Relaxed structures: HfSeTe

In HfSeTe, one Te atom in 10 (site 4 of 5) was replaced by Sb or I. All runs used one cell of 30 atoms, in which the atoms and the lattice relaxed.

HfSeTe (started in Cm), relaxed in HSE06+D3(BJ):
30
Lattice="0.0185 -3.7992 6.2784 -0.0187 -3.7984 -6.2779 16.4606 1.9 0.0468" pbc="T T T"
Se 2.205 -3.798 -4.783
Te 8.724 -3.798 -4.481
Te 12.015 -1.899 -4.473
Te 14.285 -1.899 -1.758
Se 1.162 -5.698 -1.65
Se 4.396 -3.799 -1.57
Se 1.162 -1.9 -1.65
Se 7.653 -5.698 -1.536
Se 10.94 -3.799 -1.52
Se 7.653 -1.899 -1.536
Se 10.94 0 -1.52
Hf 3.277 -5.698 -0.057
Hf 0.121 -3.798 -0.107
Hf 3.277 -1.899 -0.058
Hf 9.839 -5.697 -0.043
Hf 6.553 -3.798 -0.045
Hf 13.131 -3.798 0.004
Hf 9.839 -1.899 -0.043
Hf 6.553 0.001 -0.045
Hf 13.131 0 0.004
Se 2.224 -3.799 1.495
Te 15.427 -3.798 1.726
Te 15.427 0.001 1.725
Te 5.438 -5.698 1.79
Te 8.742 -3.799 1.797
Te 5.438 -1.899 1.79
Te 12.034 -1.899 1.805
Te 14.303 -1.899 4.52
Se 4.414 -3.799 4.709
Hf 0.139 -3.799 6.171

Sb substituting for Te (site 4 of 5) in HfSeTe (Cm), 1 in 10, relaxed in r2SCAN+D3(BJ):
30
Lattice="0.0198 -3.8381 6.5772 -0.0145 -3.8356 -6.5756 16.6542 1.9068 0.0445" pbc="T T T"
Se 2.25 -3.836 -5.099
Te 12.134 -1.94 -4.767
Sb 8.827 -3.844 -4.719
Te 14.451 -1.934 -1.752
Se 1.172 -5.758 -1.62
Se 7.749 -5.736 -1.559
Se 4.451 -3.837 -1.572
Se 1.168 -1.917 -1.619
Se 7.746 -1.944 -1.56
Se 11.055 -3.845 -1.501
Se 11.088 -0.008 -1.516
Hf 3.346 -5.766 -0.07
Hf 9.933 -5.788 -0.058
Hf 0.141 -3.84 -0.09
Hf 6.633 -3.84 -0.074
Hf 3.34 -1.91 -0.07
Hf 9.93 -1.899 -0.058
Hf 6.682 -0.003 -0.082
Hf 13.252 -3.847 0.003
Hf 13.286 -0.012 0.003
Se 2.273 -3.839 1.475
Te 15.59 -3.848 1.733
Te 15.601 -0.013 1.737
Te 5.533 -5.765 1.778
Te 8.837 -3.844 1.802
Te 5.533 -1.912 1.778
Te 12.154 -1.919 1.81
Te 14.466 -1.926 4.822
Se 4.48 -3.84 5.005
Hf 0.143 -3.836 6.485

Sb substituting for Te (site 4 of 5) in HfSeTe (Cm), 1 in 10, relaxed in rVV10:
30
Lattice="0.0189 -3.8823 6.5641 -0.0143 -3.8804 -6.563 16.8461 1.9307 0.0428" pbc="T T T"
Se 2.279 -3.88 -5.054
Sb 8.921 -3.888 -4.67
Te 12.272 -1.959 -4.723
Te 14.618 -1.954 -1.775
Se 1.189 -5.824 -1.66
Se 1.186 -1.939 -1.658
Se 7.835 -5.8 -1.589
Se 4.503 -3.882 -1.605
Se 7.832 -1.968 -1.591
Se 11.174 -3.888 -1.531
Se 11.212 -0.007 -1.544
Hf 10.042 -5.856 -0.057
Hf 3.388 -5.835 -0.073
Hf 0.157 -3.885 -0.096
Hf 6.705 -3.884 -0.074
Hf 3.38 -1.931 -0.073
Hf 10.038 -1.918 -0.058
Hf 6.759 -0.002 -0.082
Hf 13.4 -3.889 0.002
Hf 13.437 -0.011 0.005
Se 2.301 -3.884 1.508
Te 5.591 -5.832 1.81
Te 8.935 -3.888 1.833
Te 15.775 -3.891 1.753
Te 5.59 -1.934 1.809
Te 12.291 -1.941 1.841
Te 15.786 -0.011 1.757
Te 14.634 -1.947 4.786
Se 4.532 -3.884 4.958
Hf 0.154 -3.88 6.467

Sb substituting for Te (site 4 of 5) in HfSeTe (Cm), 1 in 10, relaxed in HSE06+D3(BJ):
30
Lattice="0.0148 -3.772 6.2833 -0.0103 -3.77 -6.2821 16.3792 1.8756 0.0317" pbc="T T T"
Se 2.217 -3.77 -4.77
Te 11.928 -1.904 -4.47
Sb 8.684 -3.778 -4.432
Te 14.209 -1.899 -1.757
Se 1.152 -5.659 -1.639
Se 7.624 -5.632 -1.599
Se 4.368 -3.771 -1.594
Se 1.148 -1.884 -1.638
Se 7.622 -1.915 -1.6
Se 10.912 -0.007 -1.552
Se 10.873 -3.778 -1.541
Hf 3.291 -5.667 -0.059
Hf 9.771 -5.687 -0.07
Hf 0.138 -3.774 -0.083
Hf 6.524 -3.773 -0.08
Hf 3.285 -1.878 -0.059
Hf 9.768 -1.867 -0.07
Hf 6.572 -0.002 -0.094
Hf 13.032 -3.779 0.006
Hf 13.065 -0.011 0.007
Se 2.233 -3.773 1.511
Te 15.333 -3.781 1.735
Te 15.344 -0.011 1.739
Te 5.45 -5.666 1.777
Te 8.696 -3.777 1.794
Te 5.45 -1.879 1.777
Te 11.943 -1.886 1.812
Te 14.22 -1.892 4.524
Se 4.392 -3.774 4.687
Hf 0.136 -3.77 6.2

I substituting for Te (site 4 of 5) in HfSeTe (Cm), 1 in 10, relaxed in r2SCAN+D3(BJ):
30
Lattice="0.0317 -3.8549 6.5897 -0.0331 -3.8561 -6.5905 16.6906 1.9309 0.0853" pbc="T T T"
Se 2.205 -3.855 -5.13
Te 12.194 -1.922 -4.757
I 8.822 -3.855 -4.738
Te 14.479 -1.925 -1.757
Se 1.178 -5.781 -1.659
Se 1.176 -1.928 -1.664
Se 4.472 -3.854 -1.545
Se 11.109 -3.854 -1.503
Se 7.782 -5.807 -1.438
Se 7.783 -1.9 -1.434
Se 11.064 0.002 -1.442
Hf 3.278 -5.761 -0.062
Hf 0.1 -3.847 -0.139
Hf 3.288 -1.949 -0.061
Hf 6.511 0.003 -0.057
Hf 10.042 -5.715 -0.015
Hf 6.639 -3.855 -0.012
Hf 13.394 -3.857 0.04
Hf 10.047 -1.994 -0.015
Hf 13.323 0.004 0.023
Se 2.239 -3.855 1.474
Te 15.649 0.003 1.743
Te 5.488 -5.788 1.803
Te 8.877 -3.854 1.837
Te 15.657 -3.851 1.758
Te 5.486 -1.92 1.805
Te 12.224 -1.93 1.831
Te 14.508 -1.925 4.836
Se 4.473 -3.855 5.013
Hf 0.157 -3.862 6.452

I substituting for Te (site 4 of 5) in HfSeTe (Cm), 1 in 10, relaxed in rVV10:
30
Lattice="0.0302 -3.8995 6.5733 -0.0326 -3.9014 -6.5744 16.882 1.9554 0.0818" pbc="T T T"
Se 2.234 -3.899 -5.075
I 8.919 -3.899 -4.702
Te 12.328 -1.943 -4.712
Te 14.648 -1.947 -1.775
Se 1.194 -5.849 -1.692
Se 1.191 -1.951 -1.698
Se 4.516 -3.898 -1.581
Se 7.867 -5.876 -1.476
Se 11.242 -3.899 -1.537
Se 7.869 -1.919 -1.469
Se 11.193 0.003 -1.475
Hf 3.31 -5.824 -0.059
Hf 0.107 -3.889 -0.137
Hf 3.327 -1.975 -0.059
Hf 6.568 0.005 -0.07
Hf 10.152 -5.775 -0.029
Hf 6.71 -3.899 -0.027
Hf 10.161 -2.022 -0.029
Hf 13.473 0.006 0.029
Hf 13.56 -3.902 0.051
Se 2.269 -3.9 1.514
Te 5.553 -5.854 1.829
Te 15.846 -3.894 1.787
Te 5.551 -1.942 1.832
Te 15.835 0.005 1.77
Te 8.974 -3.898 1.86
Te 12.356 -1.951 1.859
Te 14.675 -1.945 4.802
Se 4.512 -3.9 4.958
Hf 0.173 -3.91 6.437

I substituting for Te (site 4 of 5) in HfSeTe (Cm), 1 in 10, relaxed in HSE06+D3(BJ):
30
Lattice="0.02 -3.7902 6.303 -0.0218 -3.7913 -6.3037 16.4098 1.8993 0.0539" pbc="T T T"
Se 2.181 -3.79 -4.798
I 8.688 -3.789 -4.494
Te 11.986 -1.89 -4.485
Te 14.238 -1.893 -1.772
Se 1.154 -5.685 -1.665
Se 1.152 -1.895 -1.67
Se 4.378 -3.789 -1.571
Se 10.936 -3.789 -1.557
Se 7.646 -5.711 -1.501
Se 7.648 -1.866 -1.497
Se 10.893 0.002 -1.508
Hf 9.87 -5.624 -0.053
Hf 0.096 -3.783 -0.114
Hf 9.876 -1.954 -0.052
Hf 6.41 0.003 -0.074
Hf 3.222 -5.666 -0.05
Hf 6.529 -3.79 -0.038
Hf 13.162 -3.791 0.023
Hf 3.232 -1.914 -0.049
Hf 13.098 0.004 0.011
Se 2.207 -3.791 1.517
Te 15.385 0.004 1.74
Te 5.415 -5.689 1.797
Te 8.732 -3.789 1.808
Te 15.391 -3.785 1.753
Te 5.413 -1.888 1.799
Te 12.005 -1.896 1.816
Te 14.255 -1.892 4.534
Se 4.369 -3.79 4.705
Hf 0.14 -3.796 6.189
